Relaxed structures: Al5P3As2

Films of Al5P3As2 with (11-20) faces were cut to different thicknesses. Each has the bulk's composition, and bare surfaces. Indices refer to the conventional cell of the ordered crystal (R3m). On the cubic axes of the simpler crystal in which P and As aren't told apart, (11-20) is of the type {110}. The in-plane lattice was held at the bulk's, and all atoms relaxed.

The (11-20) surface of Al5P3As2 (R3m), 3.9 Å film, relaxed in PBEsol (VASP):
20
Lattice="16.1924 0 0 -0.9525 6.7351 0 0 0 14.9636" pbc="T T F"
As 1.744 3.903 6.192
As 11.27 5.207 6.191
P 15.078 1.181 6.358
P 8.404 2.493 6.366
P 4.608 6.591 6.367
Al -0.33 3.189 7.249
Al 9.191 4.504 7.244
Al 13.034 0.507 7.253
Al 6.354 1.853 7.264
Al 2.561 5.931 7.261
Al 9.667 1.136 7.72
Al 3.037 2.564 7.703
Al 12.558 3.874 7.711
Al 5.878 5.221 7.699
Al -0.807 6.557 7.714
P 5.085 3.223 8.597
P 14.601 4.548 8.605
P 7.928 5.86 8.598
As 2.22 0.535 8.771
As 11.746 1.84 8.773

The (11-20) surface of Al5P3As2 (R3m), 5.9 Å film, relaxed in PBEsol (VASP):
30
Lattice="16.1924 0 0 -0.9525 6.7351 0 0 0 16.9272" pbc="T T F"
As 1.932 3.677 6.211
As 11.442 5.006 6.211
P 15.24 1.02 6.349
P 8.525 2.36 6.353
P 4.808 6.411 6.355
Al 13.028 0.519 6.854
Al 6.327 1.866 6.914
Al -0.353 3.206 6.899
Al 9.155 4.539 6.899
Al 2.592 5.917 6.857
Al 15.982 0.169 8.464
As 2.249 0.494 8.464
Al 9.279 1.506 8.464
As 11.737 1.832 8.464
Al 2.728 2.918 8.464
P 5.112 3.19 8.464
Al 12.243 4.25 8.464
P 14.632 4.526 8.464
Al 5.576 5.556 8.464
P 7.956 5.859 8.464
Al 6.327 1.866 10.013
Al -0.353 3.206 10.028
Al 9.155 4.539 10.029
Al 13.028 0.519 10.074
Al 2.592 5.917 10.071
P 15.24 1.02 10.578
P 8.525 2.36 10.575
P 4.808 6.411 10.572
As 1.932 3.677 10.716
As 11.442 5.006 10.716

The (11-20) surface of Al5P3As2 (R3m), 7.9 Å film, relaxed in PBEsol (VASP):
40
Lattice="16.1924 0 0 -0.9525 6.7351 0 0 0 18.8908" pbc="T T F"
As 1.938 3.682 6.155
As 11.42 5.018 6.152
P 15.245 1.017 6.356
P 8.543 2.354 6.364
P 4.795 6.42 6.358
Al 13.068 0.46 6.963
Al 6.385 1.82 7.047
Al -0.281 3.156 7.018
Al 9.206 4.491 7.029
Al 2.619 5.862 6.969
Al 2.811 2.838 8.298
Al 12.315 4.168 8.284
Al 16.039 0.098 8.373
Al 9.361 1.432 8.37
Al 5.616 5.495 8.364
As 2.285 0.45 8.53
As 11.798 1.781 8.536
P 5.162 3.149 8.527
P 14.67 4.478 8.504
P 7.976 5.814 8.522
P 15.146 1.11 10.387
P 8.453 2.447 10.369
As 1.809 3.818 10.36
As 11.322 5.148 10.355
P 4.686 6.517 10.364
Al 6.093 2.128 10.527
Al 15.563 3.466 10.518
Al 8.885 4.8 10.521
Al 12.791 0.801 10.607
Al 2.334 6.205 10.593
Al 5.909 5.188 11.844
Al 9.682 1.124 11.862
Al 3.095 2.495 11.922
Al 12.591 3.828 11.928
Al -0.757 6.523 11.872
P 5.271 3.053 12.533
P 14.769 4.384 12.534
P 8.066 5.721 12.526
As 2.414 0.314 12.736
As 11.897 1.65 12.738
